Relaxed structures: Se

A uniaxial stress strained pure Se along [1-100]. Positive strain is tensile. The atoms and the rest of the lattice relaxed, so that the only stress is the imposed one.

Se (P3121), relaxed in optB88-vdW (CP2K) (doubtful: it relaxed to a cell whose proportions differ from the given one's by over 8%):
{"group": "P3_121", "cell": {"a": 4.24, "c": 5.177}, "sites": [["Se", "3a", 0, 0.2403, "2/3"]]}

Se (P3121), -0.75% uniaxial strain along [1-100], relaxed in HSE06+D3 (VASP):
{"group": "C2", "cell": {"a": 7.861, "b": 4.588, "c": 4.904, "beta": 90.27}, "sites": [["Se", "2a", 0, 0.7871, 0], ["Se", "4c", 0.1071, 0.1064, 0.3338]]}

Se (P3121), -0.75% uniaxial strain along [1-100], relaxed in rVV10 (our DFT code) (doubtful: it relaxed to a cell whose proportions differ from the given one's by over 8%):
{"group": "C2", "cell": {"a": 7.268, "b": 4.24, "c": 5.194, "beta": 90.2}, "sites": [["Se", "2a", 0, 0.7601, 0], ["Se", "4c", 0.1207, 0.1199, 0.3334]]}

Se (P3121), -0.75% uniaxial strain along [1-100], relaxed in r2SCAN+D3(BJ) (our DFT code) (doubtful: it relaxed to a cell whose proportions differ from the given one's by over 8%):
{"group": "C2", "cell": {"a": 7.436, "b": 4.341, "c": 5.025, "beta": 90.24}, "sites": [["Se", "2a", 0, 0.7739, 0], ["Se", "4c", 0.1137, 0.1131, 0.3335]]}

Se (P3121), -0.75% uniaxial strain along [1-100], relaxed in r2SCAN+rVV10 (our DFT code) (doubtful: it relaxed to a cell whose proportions differ from the given one's by over 8%):
{"group": "C2", "cell": {"a": 7.387, "b": 4.311, "c": 5.042, "beta": 90.23}, "sites": [["Se", "2a", 0, 0.7719, 0], ["Se", "4c", 0.1147, 0.114, 0.3335]]}

Se (P3121), -0.75% uniaxial strain along [1-100], relaxed in optB88-vdW (CP2K) (doubtful: it relaxed to a cell whose proportions differ from the given one's by over 8%):
{"group": "C2", "cell": {"a": 7.288, "b": 4.25, "c": 5.183, "beta": 90.2}, "sites": [["Se", "2a", 0, 0.7598, 0], ["Se", "4c", 0.1209, 0.1201, 0.3335]]}

Se (P3121), +0.75% uniaxial strain along [1-100], relaxed in HSE06+D3 (VASP):
{"group": "C2", "cell": {"a": 7.98, "b": 4.558, "c": 4.897, "beta": 90.15}, "sites": [["Se", "2a", 0, 0.2135, 0], ["Se", "4c", 0.106, 0.8932, 0.6668]]}

Se (P3121), +0.75% uniaxial strain along [1-100], relaxed in rVV10 (our DFT code) (doubtful: it relaxed to a cell whose proportions differ from the given one's by over 8%):
{"group": "C2", "cell": {"a": 7.378, "b": 4.217, "c": 5.18, "beta": 90.2}, "sites": [["Se", "2a", 0, 0.2405, 0], ["Se", "4c", 0.1195, 0.8797, 0.6667]]}

Se (P3121), +0.75% uniaxial strain along [1-100], relaxed in r2SCAN+D3(BJ) (our DFT code) (doubtful: it relaxed to a cell whose proportions differ from the given one's by over 8%):
{"group": "C2", "cell": {"a": 7.548, "b": 4.311, "c": 5.016, "beta": 90.23}, "sites": [["Se", "2a", 0, 0.2267, 0], ["Se", "4c", 0.1127, 0.8867, 0.6669]]}

Se (P3121), +0.75% uniaxial strain along [1-100], relaxed in r2SCAN+rVV10 (our DFT code) (doubtful: it relaxed to a cell whose proportions differ from the given one's by over 8%):
{"group": "C2", "cell": {"a": 7.498, "b": 4.282, "c": 5.032, "beta": 90.23}, "sites": [["Se", "2a", 0, 0.2286, 0], ["Se", "4c", 0.1137, 0.8857, 0.6668]]}

Se (P3121), +0.75% uniaxial strain along [1-100], relaxed in optB88-vdW (CP2K) (doubtful: it relaxed to a cell whose proportions differ from the given one's by over 8%):
{"group": "C2", "cell": {"a": 7.398, "b": 4.228, "c": 5.171, "beta": 90.19}, "sites": [["Se", "2a", 0, 0.2407, 0], ["Se", "4c", 0.1195, 0.8796, 0.6668]]}

Se (P3121), +1.5% uniaxial strain along [1-100], relaxed in HSE06+D3 (VASP):
{"group": "C2", "cell": {"a": 8.039, "b": 4.546, "c": 4.895, "beta": 90.31}, "sites": [["Se", "2a", 0, 0.2138, 0], ["Se", "4c", 0.1054, 0.8931, 0.667]]}

Se (P3121), +1.5% uniaxial strain along [1-100], relaxed in rVV10 (our DFT code) (doubtful: it relaxed to a cell whose proportions differ from the given one's by over 8%):
{"group": "C2", "cell": {"a": 7.433, "b": 4.206, "c": 5.173, "beta": 90.38}, "sites": [["Se", "2a", 0, 0.2408, 0], ["Se", "4c", 0.1189, 0.8796, 0.6668]]}

Se (P3121), +1.5% uniaxial strain along [1-100], relaxed in r2SCAN+D3(BJ) (our DFT code) (doubtful: it relaxed to a cell whose proportions differ from the given one's by over 8%):
{"group": "C2", "cell": {"a": 7.604, "b": 4.298, "c": 5.011, "beta": 90.45}, "sites": [["Se", "2a", 0, 0.2269, 0], ["Se", "4c", 0.1122, 0.8865, 0.667]]}

Se (P3121), +1.5% uniaxial strain along [1-100], relaxed in r2SCAN+rVV10 (our DFT code) (doubtful: it relaxed to a cell whose proportions differ from the given one's by over 8%):
{"group": "C2", "cell": {"a": 7.554, "b": 4.269, "c": 5.027, "beta": 90.45}, "sites": [["Se", "2a", 0, 0.2289, 0], ["Se", "4c", 0.1131, 0.8856, 0.667]]}

Se (P3121), +1.5% uniaxial strain along [1-100], relaxed in optB88-vdW (CP2K) (doubtful: it relaxed to a cell whose proportions differ from the given one's by over 8%):
{"group": "C2", "cell": {"a": 7.453, "b": 4.218, "c": 5.164, "beta": 90.38}, "sites": [["Se", "2a", 0, 0.241, 0], ["Se", "4c", 0.1189, 0.8795, 0.6669]]}

Se (P3121), +1.5% uniaxial strain along [1-100], other dimensions held, relaxed in HSE06+D3 (VASP):
{"group": "C2", "cell": {"a": 8.04, "b": 4.573, "c": 4.9, "beta": 90.0}, "sites": [["Se", "2a", 0, 0.7871, 0], ["Se", "4c", 0.1051, 0.1064, 0.3337]]}

Se (P3121), +1.5% uniaxial strain along [1-100], other dimensions held, relaxed in rVV10 (our DFT code) (doubtful: it relaxed to a cell whose proportions differ from the given one's by over 8%):
{"group": "C2", "cell": {"a": 7.433, "b": 4.228, "c": 5.187, "beta": 90.0}, "sites": [["Se", "2a", 0, 0.7604, 0], ["Se", "4c", 0.1183, 0.1198, 0.3338]]}

Se (P3121), +1.5% uniaxial strain along [1-100], other dimensions held, relaxed in r2SCAN+D3(BJ) (our DFT code) (doubtful: it relaxed to a cell whose proportions differ from the given one's by over 8%):
{"group": "C2", "cell": {"a": 7.604, "b": 4.326, "c": 5.021, "beta": 90.0}, "sites": [["Se", "2a", 0, 0.7742, 0], ["Se", "4c", 0.1116, 0.1129, 0.3337]]}

Se (P3121), +1.5% uniaxial strain along [1-100], other dimensions held, relaxed in r2SCAN+rVV10 (our DFT code) (doubtful: it relaxed to a cell whose proportions differ from the given one's by over 8%):
{"group": "C2", "cell": {"a": 7.554, "b": 4.297, "c": 5.037, "beta": 90.0}, "sites": [["Se", "2a", 0, 0.7723, 0], ["Se", "4c", 0.1125, 0.1139, 0.3337]]}

Se (P3121), +1.5% uniaxial strain along [1-100], other dimensions held, relaxed in optB88-vdW (CP2K) (doubtful: it relaxed to a cell whose proportions differ from the given one's by over 8%):
{"group": "C2", "cell": {"a": 7.454, "b": 4.24, "c": 5.177, "beta": 90.0}, "sites": [["Se", "2a", 0, 0.7603, 0], ["Se", "4c", 0.1183, 0.1199, 0.3337]]}
